Pt2Pd3Zn2 (C2/m)

The starting structure is a calculated one from the Alexandria database (agm003306275).

How was it computed?
We optimised the atoms and lattice with plane-wave r2SCAN in our DFT code, keeping the symmetry. We then ran the hybrid HSE06 (our DFT code) on the result. For comparison we relaxed it with PBEsol (our DFT code) and the machine-learned potential MACE-MPA-0.

Computing times, on virtual CPUs of a shared AMD EPYC server
Method | k-points | One run
r2SCAN (our DFT code) | 10×10×6 | 2 min on 1 CPU
r2SCAN (VASP) | 10×10×6 | not given
PBEsol (our DFT code) | 10×10×6 | 64 s on 1 CPU
r2SCAN+SOC (our DFT code) | 10×10×6 | 2.1 min on 6 CPUs
mBEEF (VASP) | 10×10×6 | not given
HSE06 (our DFT code) | 10×10×6 | 2.3 min on 8 CPUs
MACE-MPA-0 | n/a | under 1 s on 1 CPU
One run is the wall time to compute the 7-atom cell from scratch, at fixed geometry with those k-points, plus any analysis of its bands, orbitals and charges, which differs between methods.

HSE06 tends to make a metal's bands too wide and its moments too large, so a GGA is often nearer to measurement. The density of states is a broadened average over interpolated bands, and can be 20% or more from the value at the Fermi level itself.

Where are the atoms?
The crystal is monoclinic, C2/m (No. 12), with a = 8.827 Å, b = 3.940 Å, c = 5.883 Å, β = 95.2°. Its sites are Zn 4i (0.136, 0, 0.418); Pd 2a (0, 0, 0), 4i (0.709, 0, 0.154); Pt 4i (0.415, 0, 0.299).

What does the calculation predict?
Formation energy (eV/atom): r2SCAN gives −0.372, PBEsol gives −0.336, MACE-MPA-0 gives −0.342
Volume per atom (Å³): r2SCAN gives 14.55, PBEsol gives 14.28, MACE-MPA-0 gives 15.01
Bulk modulus (GPa): PBEsol gives 202, MACE-MPA-0 gives 162
Density of states at E_F (states/eV per atom): r2SCAN gives 0.57, HSE06 gives 0.37, PBEsol gives 0.64
Shear modulus (GPa): PBEsol gives 55, MACE-MPA-0 gives 48
Debye temperature from elasticity (K): PBEsol gives 276, MACE-MPA-0 gives 258
Highest phonon at Γ (cm⁻¹): PBEsol gives 206, MACE-MPA-0 gives 179

It has no band gap in r2SCAN, and the states at the Fermi level are mainly Pd d and Pt d. It has none in HSE06 either.

What is known of its stability?
At 0 K, PBEsol finds no imaginary vibration at the zone centre.